Relaxed structures: PtCu3Al

One point defect at a time was put into PtCu3Al: Pt-on-Al antisite; Cu vacancy (next to 3 Al, 6 Cu and 3 Pt); Cu vacancy (next to 3 Al and 9 Cu). The perfect cell has 35 atoms. Its lattice was held, and the atoms relaxed.

A neutral Pt-on-Al antisite in PtCu3Al (R3m), 35-atom cell, relaxed in r2SCAN:
{"group": "R3", "cell": {"a": 7.134, "c": 31.131}, "sites": [["Al", "9b", 0.0495, 0.8055, 0.6083], ["Al", "9b", 0.1394, 0.4232, 0.9415], ["Cu", "3a", 0, 0, 0.1463], ["Cu", "3a", 0, 0, 0.3398], ["Cu", "3a", 0, 0, 0.5435], ["Cu", "9b", 0.0453, 0.8078, 0.2097], ["Cu", "9b", 0.0472, 0.8085, 0.8124], ["Cu", "9b", 0.0494, 0.802, 0.0087], ["Cu", "9b", 0.1379, 0.4233, 0.5411], ["Cu", "9b", 0.1422, 0.4297, 0.34], ["Cu", "9b", 0.146, 0.4287, 0.1461], ["Pt", "3a", 0, 0, 0.7433], ["Pt", "3a", 0, 0, 0.9427], ["Pt", "9b", 0.0487, 0.8105, 0.4102], ["Pt", "9b", 0.1431, 0.4286, 0.7436]]}

A neutral Pt-on-Al antisite in PtCu3Al (R3m), 35-atom cell, relaxed in PBEsol:
{"group": "R3", "cell": {"a": 7.108, "c": 31.005}, "sites": [["Al", "9b", 0.0498, 0.8057, 0.6083], ["Al", "9b", 0.1395, 0.4231, 0.9415], ["Cu", "3a", 0, 0, 0.1462], ["Cu", "3a", 0, 0, 0.34], ["Cu", "3a", 0, 0, 0.5434], ["Cu", "9b", 0.0456, 0.8079, 0.2096], ["Cu", "9b", 0.0471, 0.8084, 0.8123], ["Cu", "9b", 0.0491, 0.8033, 0.0088], ["Cu", "9b", 0.1386, 0.4242, 0.541], ["Cu", "9b", 0.1423, 0.4295, 0.3402], ["Cu", "9b", 0.1457, 0.4288, 0.1459], ["Pt", "3a", 0, 0, 0.7433], ["Pt", "3a", 0, 0, 0.9426], ["Pt", "9b", 0.0486, 0.8104, 0.4102], ["Pt", "9b", 0.143, 0.4286, 0.7437]]}

A neutral Cu vacancy (next to 3 Al, 6 Cu and 3 Pt) in PtCu3Al (R3m), 35-atom cell, relaxed in r2SCAN:
{"group": "R3", "cell": {"a": 7.134, "c": 31.131}, "sites": [["Al", "3a", 0, 0, 0.6559], ["Al", "9b", 0.0452, 0.8072, 0.3233], ["Al", "9b", 0.1429, 0.4284, 0.6567], ["Cu", "3a", 0, 0, 0.2578], ["Cu", "3a", 0, 0, 0.8602], ["Cu", "9b", 0.0468, 0.8097, 0.5267], ["Cu", "9b", 0.0471, 0.8092, 0.7213], ["Cu", "9b", 0.0474, 0.8082, 0.9236], ["Cu", "9b", 0.1411, 0.4267, 0.2575], ["Cu", "9b", 0.1413, 0.4274, 0.0546], ["Cu", "9b", 0.1434, 0.4296, 0.8601], ["Pt", "3a", 0, 0, 0.4571], ["Pt", "9b", 0.0473, 0.8112, 0.1235], ["Pt", "9b", 0.1418, 0.4285, 0.4574]]}

A neutral Cu vacancy (next to 3 Al, 6 Cu and 3 Pt) in PtCu3Al (R3m), 35-atom cell, relaxed in PBEsol:
{"group": "R3", "cell": {"a": 7.108, "c": 31.005}, "sites": [["Al", "3a", 0, 0, 0.6558], ["Al", "9b", 0.0457, 0.8076, 0.3233], ["Al", "9b", 0.1434, 0.4291, 0.657], ["Cu", "3a", 0, 0, 0.2576], ["Cu", "3a", 0, 0, 0.8601], ["Cu", "9b", 0.0464, 0.8093, 0.5266], ["Cu", "9b", 0.0467, 0.8092, 0.7214], ["Cu", "9b", 0.0475, 0.8083, 0.9235], ["Cu", "9b", 0.1407, 0.4269, 0.2574], ["Cu", "9b", 0.1416, 0.4277, 0.0548], ["Cu", "9b", 0.1435, 0.4296, 0.8599], ["Pt", "3a", 0, 0, 0.4572], ["Pt", "9b", 0.0473, 0.8112, 0.1234], ["Pt", "9b", 0.1419, 0.4284, 0.4575]]}

A neutral Cu vacancy (next to 3 Al and 9 Cu) in PtCu3Al (R3m), 35-atom cell, relaxed in r2SCAN:
{"group": "R3", "cell": {"a": 7.134, "c": 31.131}, "sites": [["Al", "3a", 0, 0, 0.0851], ["Al", "9b", 0.0479, 0.81, 0.7501], ["Al", "9b", 0.1405, 0.4289, 0.0841], ["Cu", "3a", 0, 0, 0.2888], ["Cu", "3a", 0, 0, 0.483], ["Cu", "9b", 0.0445, 0.8081, 0.3524], ["Cu", "9b", 0.0462, 0.8078, 0.9557], ["Cu", "9b", 0.0478, 0.8072, 0.1496], ["Cu", "9b", 0.1426, 0.4314, 0.6858], ["Cu", "9b", 0.1426, 0.4276, 0.4831], ["Cu", "9b", 0.1444, 0.4309, 0.29], ["Pt", "3a", 0, 0, 0.8861], ["Pt", "9b", 0.0476, 0.8099, 0.5535], ["Pt", "9b", 0.1428, 0.4286, 0.8862]]}

A neutral Cu vacancy (next to 3 Al and 9 Cu) in PtCu3Al (R3m), 35-atom cell, relaxed in PBEsol:
{"group": "R3", "cell": {"a": 7.108, "c": 31.005}, "sites": [["Al", "3a", 0, 0, 0.0851], ["Al", "9b", 0.0478, 0.8105, 0.7498], ["Al", "9b", 0.1409, 0.4288, 0.0842], ["Cu", "3a", 0, 0, 0.2887], ["Cu", "3a", 0, 0, 0.4832], ["Cu", "9b", 0.0448, 0.8084, 0.3523], ["Cu", "9b", 0.0466, 0.8082, 0.9555], ["Cu", "9b", 0.0473, 0.807, 0.1497], ["Cu", "9b", 0.1426, 0.4313, 0.6857], ["Cu", "9b", 0.1426, 0.4277, 0.4833], ["Cu", "9b", 0.1449, 0.4315, 0.2899], ["Pt", "3a", 0, 0, 0.8861], ["Pt", "9b", 0.0476, 0.8098, 0.5536], ["Pt", "9b", 0.1427, 0.4286, 0.8863]]}
